Relaxed structures: PdPt3Se8

Biaxial strain was applied to PdPt3Se8 in the (0001) plane. Positive strain is tensile. Indices refer to the conventional cell of the ordered crystal (R-3). On the cubic axes of the simpler crystal in which Pt and Pd aren't told apart, (0001) is of the type {111}. The atoms and the rest of the lattice relaxed, so that the only stress is the imposed one.

PdPt3Se8 (R-3), relaxed in r2SCAN:
{"group": "R-3", "cell": {"a": 8.782, "c": 10.667}, "sites": [["Pd", "3a", 0, 0, 0], ["Pt", "9e", 0, 0.5, 0], ["Se", "6c", 0, 0, 0.3641], ["Se", "18f", 0.004, 0.2552, 0.1248]]}

PdPt3Se8 (R-3), relaxed in HSE06:
{"group": "R-3", "cell": {"a": 8.697, "c": 10.806}, "sites": [["Pd", "3b", 0, 0, 0.5], ["Pt", "9d", 0, 0.5, 0.5], ["Se", "6c", 0, 0, 0.1391], ["Se", "18f", 0.0107, 0.2598, 0.3687]]}

PdPt3Se8 (R-3), +0.8% biaxial strain in the (0001) plane, relaxed in r2SCAN:
{"group": "R-3", "cell": {"a": 8.853, "c": 10.568}, "sites": [["Pd", "3b", 0, 0, 0.5], ["Pt", "9d", 0, 0.5, 0.5], ["Se", "6c", 0, 0, 0.1358], ["Se", "18f", 0.0035, 0.2554, 0.6244]]}

PdPt3Se8 (R-3), +0.8% biaxial strain in the (0001) plane, relaxed in PBEsol:
{"group": "R-3", "cell": {"a": 8.776, "c": 10.46}, "sites": [["Pd", "3a", 0, 0, 0], ["Pt", "9e", 0, 0.5, 0], ["Se", "6c", 0, 0, 0.3662], ["Se", "18f", 0.0038, 0.2538, 0.1233]]}

PdPt3Se8 (R-3), +0.8% biaxial strain in the (0001) plane, relaxed in HSE06:
{"group": "R-3", "cell": {"a": 8.766, "c": 10.71}, "sites": [["Pd", "3a", 0, 0, 0], ["Pt", "9e", 0, 0.5, 0], ["Se", "6c", 0, 0, 0.3601], ["Se", "18f", 0.0114, 0.7509, 0.869]]}

PdPt3Se8 (R-3), +1.6% biaxial strain in the (0001) plane, relaxed in r2SCAN:
{"group": "R-3", "cell": {"a": 8.924, "c": 10.471}, "sites": [["Pd", "3b", 0, 0, 0.5], ["Pt", "9d", 0, 0.5, 0.5], ["Se", "6c", 0, 0, 0.1354], ["Se", "18f", 0.0028, 0.2552, 0.624]]}

PdPt3Se8 (R-3), +1.6% biaxial strain in the (0001) plane, relaxed in PBEsol:
{"group": "R-3", "cell": {"a": 8.845, "c": 10.363}, "sites": [["Pd", "3b", 0, 0, 0.5], ["Pt", "9d", 0, 0.5, 0.5], ["Se", "6c", 0, 0, 0.134], ["Se", "18f", 0.0029, 0.2537, 0.6229]]}

PdPt3Se8 (R-3), +1.6% biaxial strain in the (0001) plane, relaxed in HSE06:
{"group": "R-3", "cell": {"a": 8.835, "c": 10.594}, "sites": [["Pd", "3a", 0, 0, 0], ["Pt", "9e", 0, 0.5, 0], ["Se", "6c", 0, 0, 0.3601], ["Se", "18f", 0.0118, 0.7509, 0.8695]]}

PdPt3Se8 (R-3), +2.4% biaxial strain in the (0001) plane, relaxed in r2SCAN:
{"group": "R-3", "cell": {"a": 8.994, "c": 10.377}, "sites": [["Pd", "3b", 0, 0, 0.5], ["Pt", "9d", 0, 0.5, 0.5], ["Se", "6c", 0, 0, 0.1343], ["Se", "18f", 0.0018, 0.2549, 0.6237]]}

PdPt3Se8 (R-3), +2.4% biaxial strain in the (0001) plane, relaxed in PBEsol:
{"group": "R-3", "cell": {"a": 8.915, "c": 10.267}, "sites": [["Pd", "3b", 0, 0, 0.5], ["Pt", "9d", 0, 0.5, 0.5], ["Se", "6c", 0, 0, 0.1339], ["Se", "18f", 0.0019, 0.2535, 0.6224]]}

PdPt3Se8 (R-3), +2.4% biaxial strain in the (0001) plane, relaxed in HSE06 (doubtful: the cells may differ in a second way, such as a distortion that only some of them made, so their differences needn't come from the stated change):
{"group": "R-3", "cell": {"a": 8.905, "c": 10.52}, "sites": [["Pd", "3b", 0, 0, 0.5], ["Pt", "9d", 0, 0.5, 0.5], ["Se", "6c", 0, 0, 0.1143], ["Se", "18f", 0.0176, 0.7554, 0.3696]]}

PdPt3Se8 (R-3), +2.4% biaxial strain in the (0001) plane, other dimensions held, relaxed in r2SCAN:
{"group": "R-3", "cell": {"a": 8.994, "c": 10.66}, "sites": [["Pd", "3b", 0, 0, 0.5], ["Pt", "9d", 0, 0.5, 0.5], ["Se", "6c", 0, 0, 0.1326], ["Se", "18f", 0.0023, 0.7467, 0.3733]]}

PdPt3Se8 (R-3), +2.4% biaxial strain in the (0001) plane, other dimensions held, relaxed in PBEsol:
{"group": "R-3", "cell": {"a": 8.915, "c": 10.558}, "sites": [["Pd", "3b", 0, 0, 0.5], ["Pt", "9d", 0, 0.5, 0.5], ["Se", "6c", 0, 0, 0.1327], ["Se", "18f", 0.0017, 0.2535, 0.6244]]}

PdPt3Se8 (R-3), +2.4% biaxial strain in the (0001) plane, other dimensions held, relaxed in HSE06 (doubtful: the cells may differ in a second way, such as a distortion that only some of them made, so their differences needn't come from the stated change):
{"group": "R-3", "cell": {"a": 8.905, "c": 10.806}, "sites": [["Pd", "3b", 0, 0, 0.5], ["Pt", "9d", 0, 0.5, 0.5], ["Se", "6c", 0, 0, 0.1125], ["Se", "18f", 0.0177, 0.7556, 0.3682]]}
